Relaxed structures: MgTl2Cl4

The amount of O in MgTl2Cl4 was varied, by putting it in place of one Cl atom (2-fold site) in cells of 35, 21 and 14 atoms. In each cell the atoms and the lattice relaxed.

O substituting for Cl (2-fold site) in MgTl2Cl4 (C2/m), 5% O, spin-polarized, relaxed in HSE06:
35
Lattice="-3.4006 -3.8258 7.7056 3.127 5.7622 7.7236 -6.5303 9.59 0.0056" pbc="T T T"
Cl -0.707 -0.011 2.433
Cl -0.608 3.798 2.439
Tl -3.214 1.925 2.526
Tl -3.079 5.747 2.476
Tl -0.258 5.735 5.23
Tl -0.373 1.93 5.281
Tl -7.101 7.643 5.28
Cl -2.828 0.042 5.379
Cl -2.803 3.848 5.367
Cl -2.708 7.661 5.385
Cl -5.085 9.683 7.312
Cl -5.025 1.913 7.386
Cl -4.989 5.809 7.366
Cl 1.394 7.606 7.357
O -4.663 13.43 7.502
Mg -3.457 -0.096 7.749
Mg -3.425 7.804 7.731
Mg -3.516 11.756 7.657
Mg -3.53 15.113 7.671
Mg -3.4 3.852 7.777
Cl -8.173 3.861 8.131
Cl -8.365 7.598 8.123
Cl -1.781 9.68 8.124
Cl -1.704 1.963 8.179
Cl -1.669 5.689 8.181
Tl 0.536 3.832 9.174
Cl -3.945 7.727 10.137
Cl -4.064 11.522 10.136
Cl -4.021 3.835 10.175
Tl -6.411 5.789 10.159
Tl -6.548 9.58 10.219
Cl -6.243 7.759 13.003
Tl -3.757 9.629 13.021
Cl -6.341 11.441 13.002
Tl -3.742 5.795 13.06

O substituting for Cl (2-fold site) in MgTl2Cl4 (C2/m), 5% O, spin-polarized, relaxed in PBEsol:
35
Lattice="-3.3491 -3.7457 7.5864 2.9226 5.6481 7.5394 -6.2694 9.3925 0.0772" pbc="T T T"
Cl -0.607 0.02 2.443
Cl -0.53 3.728 2.445
Tl -3.004 5.632 2.549
Tl -3.126 1.923 2.586
Cl -2.803 0.066 5.235
Tl -0.308 1.967 5.195
Cl -2.831 3.773 5.241
Tl -0.191 5.54 5.158
Tl -6.822 7.497 5.212
Cl -2.701 7.48 5.251
Cl 1.199 7.471 7.212
Cl -5.044 9.461 7.236
Cl -4.981 1.876 7.301
O 1.626 3.77 7.298
Cl -4.959 5.693 7.293
Mg -3.477 11.509 7.528
Mg -3.483 14.816 7.526
Mg -3.392 -0.07 7.615
Mg -3.359 7.627 7.614
Mg -3.38 3.779 7.664
Cl -1.681 1.924 8.014
Cl -7.882 3.781 8.031
Cl -1.655 5.594 8.029
Cl -8.063 7.424 8.013
Cl -1.754 9.506 7.957
Tl 0.403 3.77 9.103
Cl -3.834 7.562 10.038
Cl -3.941 11.268 10.026
Cl -3.909 3.747 10.08
Tl -6.32 5.648 10.089
Tl -6.438 9.353 10.119
Cl -6.212 7.584 12.74
Cl -6.302 11.243 12.711
Tl -3.703 5.656 12.761
Tl -3.715 9.435 12.755

O substituting for Cl (2-fold site) in MgTl2Cl4 (C2/m), 5% O, spin-polarized, relaxed in r2SCAN:
35
Lattice="-3.328 -3.7787 7.6802 3.0094 5.6877 7.674 -6.3438 9.4709 0.0258" pbc="T T T"
Cl -0.536 3.761 2.447
Cl -0.576 0.012 2.455
Tl -3.066 5.672 2.549
Tl -3.158 1.913 2.601
Tl -0.267 1.959 5.245
Tl -0.186 5.628 5.194
Tl -6.816 7.561 5.23
Cl -2.787 0.036 5.309
Cl -2.822 3.8 5.315
Cl -2.722 7.557 5.326
Cl 1.286 7.511 7.34
Cl -5.032 9.548 7.323
Cl -4.97 1.881 7.375
Cl -4.955 5.732 7.378
O 1.731 3.792 7.474
Mg -3.446 11.593 7.636
Mg -3.454 14.936 7.626
Mg -3.374 -0.079 7.701
Mg -3.362 3.803 7.749
Mg -3.351 7.682 7.707
Cl -1.654 1.94 8.103
Cl -7.918 3.809 8.07
Cl -1.638 5.635 8.111
Cl -8.09 7.507 8.062
Cl -1.72 9.556 8.055
Tl 0.473 3.804 9.235
Cl -3.84 7.614 10.134
Cl -3.897 11.362 10.134
Cl -3.901 3.78 10.172
Tl -6.371 5.698 10.201
Tl -6.469 9.452 10.237
Tl -3.634 5.699 12.925
Cl -6.19 7.649 12.931
Tl -3.624 9.497 12.903
Cl -6.256 11.317 12.905

O substituting for Cl (2-fold site) in MgTl2Cl4 (C2/m), 8.33% O, spin-polarized, relaxed in HSE06:
21
Lattice="-3.3892 0 7.6778 -6.436 -5.8312 0.024 6.436 -5.8312 -0.024" pbc="T T T"
Mg -0.047 -7.775 0.079
Cl 1.707 -1.944 0.42
Cl 1.746 -9.554 0.498
Cl 1.746 -5.996 0.498
Tl -2.647 -1.944 1.511
Cl -0.739 -7.775 2.431
Cl -7.018 -5.844 2.425
Cl -0.582 -3.874 2.401
Tl -3.152 -9.753 2.521
Tl -3.152 -5.797 2.521
Tl -0.39 -1.944 5.192
Tl -0.387 -9.673 5.3
Cl -2.886 -7.775 5.349
Tl -0.387 -5.877 5.3
Cl 3.655 -5.847 5.316
Cl -2.781 -3.872 5.34
Cl -5.001 -9.825 7.341
Cl -5.001 -5.725 7.341
O -4.758 -1.944 7.459
Mg -3.604 -3.566 7.607
Mg -3.604 -0.321 7.607

O substituting for Cl (2-fold site) in MgTl2Cl4 (C2/m), 8.33% O, spin-polarized, relaxed in PBEsol:
21
Lattice="-3.3555 0 7.6028 -6.2006 -5.637 0.0983 6.2006 -5.637 -0.0983" pbc="T T T"
Mg -0.102 -7.516 0.071
Cl 1.638 -9.315 0.418
Cl 1.638 -5.717 0.418
Cl 1.722 -1.879 0.373
Tl -2.536 -1.879 1.581
Cl -0.519 -3.764 2.429
Cl -0.69 -7.516 2.459
Cl -6.719 -5.631 2.528
Tl -3.107 -9.42 2.622
Tl -3.107 -5.612 2.622
Cl 3.41 -5.64 5.104
Tl -0.401 -1.879 5.086
Tl -0.342 -9.286 5.23
Cl -2.934 -7.516 5.246
Tl -0.342 -5.746 5.23
Cl -2.79 -3.755 5.202
Cl -5.009 -9.491 7.308
Cl -5.009 -5.541 7.308
O -4.691 -1.879 7.357
Mg -3.51 -3.499 7.52
Mg -3.51 -0.259 7.52

O substituting for Cl (2-fold site) in MgTl2Cl4 (C2/m), 8.33% O, spin-polarized, relaxed in r2SCAN:
21
Lattice="-3.337 0 7.6699 -6.2872 -5.6842 0.0459 6.2872 -5.6842 -0.0459" pbc="T T T"
Mg -0.094 -7.579 0.066
Cl 1.662 -9.383 0.415
Cl 1.662 -5.775 0.415
Cl 1.732 -1.895 0.389
Tl -2.579 -1.895 1.572
Cl -0.507 -3.797 2.447
Cl -0.69 -7.579 2.457
Cl -6.794 -5.676 2.493
Tl -3.153 -9.506 2.619
Tl -3.153 -5.651 2.619
Tl -0.346 -1.895 5.145
Cl 3.492 -5.712 5.229
Tl -0.303 -9.397 5.254
Cl -2.913 -7.579 5.301
Tl -0.303 -5.76 5.254
Cl -2.795 -3.762 5.275
Cl -4.993 -9.577 7.365
Cl -4.993 -5.581 7.365
O -4.662 -1.895 7.47
Mg -3.488 -3.53 7.609
Mg -3.488 -0.26 7.609

O substituting for Cl (2-fold site) in MgTl2Cl4 (C2/m), 12.5% O, spin-polarized, relaxed in HSE06:
14
Lattice="-6.4919 1.9293 -0.0203 -0.0528 7.5408 -0.0796 -3.0856 -1.7907 -7.7302" pbc="T T T"
Mg -3.137 2.041 -7.755
Cl -7.782 5.704 -7.479
Cl -8.008 2.01 -7.402
Tl -6.225 0.104 -5.459
Cl -3.874 5.645 -5.547
Cl -3.746 2.042 -5.36
Tl -6.295 3.829 -4.979
Tl -3.567 0.175 -2.66
Cl -6.097 5.782 -2.52
Cl -5.99 1.879 -2.449
Tl -3.109 4.189 -2.067
Cl -1.719 1.901 -0.482
O -1.199 5.499 -0.439
Mg -0.148 7.257 -0.155

O substituting for Cl (2-fold site) in MgTl2Cl4 (C2/m), 12.5% O, spin-polarized, relaxed in PBEsol:
14
Lattice="-6.1984 1.7848 0.0745 0.0638 7.351 -0.2485 -2.8191 -1.6141 -7.4539" pbc="T T T"
Mg -2.85 2.08 -7.45
Cl -7.113 5.514 -7.321
Cl -7.429 1.988 -7.073
Cl -3.384 5.559 -5.463
Tl -5.886 0.139 -5.14
Cl -3.316 2.067 -5.039
Tl -5.811 3.817 -4.852
Tl -3.247 0.168 -2.583
Cl -6.042 5.739 -2.481
Cl -5.672 1.864 -2.394
Tl -2.925 4.204 -2.057
O -1.094 5.267 -0.628
Cl -1.672 1.794 -0.457
Mg -0.069 6.992 -0.407

O substituting for Cl (2-fold site) in MgTl2Cl4 (C2/m), 12.5% O, spin-polarized, relaxed in r2SCAN:
14
Lattice="-6.2681 1.8776 0.0179 -0.0175 7.4499 -0.0968 -2.9403 -1.7641 -7.6522" pbc="T T T"
Mg -2.997 2.03 -7.667
Cl -7.399 5.597 -7.407
Cl -7.629 1.968 -7.317
Cl -3.615 5.57 -5.452
Tl -6.045 0.088 -5.268
Cl -3.51 2.008 -5.247
Tl -6.09 3.771 -4.97
Tl -3.304 0.123 -2.616
Cl -5.938 5.717 -2.488
Cl -5.757 1.859 -2.421
Tl -3.011 4.103 -2.165
O -1.195 5.452 -0.456
Cl -1.689 1.857 -0.434
Mg -0.124 7.197 -0.18
